Relaxed structures: WO3

A uniaxial stress strained WO3 along [001]. Positive strain is tensile. The atoms and the rest of the lattice relaxed, so that the only stress is the imposed one.

WO3 (P4/nmm), +0.75% uniaxial strain along [001], relaxed in PBEsol (VASP):
{"group": "P4/nmm", "origin": 2, "cell": {"a": 5.331, "c": 3.943}, "sites": [["O", "2c", 0.25, 0.25, 0.5108], ["O", "4d", 0, 0, 0], ["W", "2c", 0.25, 0.25, 0.0622]]}

WO3 (P4/nmm), +1.5% uniaxial strain along [001], relaxed in PBEsol (VASP):
{"group": "P4/nmm", "origin": 2, "cell": {"a": 5.324, "c": 3.972}, "sites": [["O", "2c", 0.25, 0.25, 0.5096], ["O", "4d", 0, 0, 0], ["W", "2c", 0.25, 0.25, 0.0652]]}

WO3 (P4/nmm), +2.25% uniaxial strain along [001], relaxed in PBEsol (VASP):
{"group": "P4/nmm", "origin": 2, "cell": {"a": 5.317, "c": 4.001}, "sites": [["O", "2c", 0.25, 0.25, 0.5083], ["O", "4d", 0, 0, 0], ["W", "2c", 0.25, 0.25, 0.0679]]}

WO3 (P4/nmm), +2.25% uniaxial strain along [001], other dimensions held, relaxed in PBEsol (VASP):
{"group": "P4/nmm", "origin": 2, "cell": {"a": 5.338, "c": 4.001}, "sites": [["O", "2c", 0.25, 0.25, 0.5063], ["O", "4d", 0, 0, 0], ["W", "2c", 0.25, 0.25, 0.0656]]}
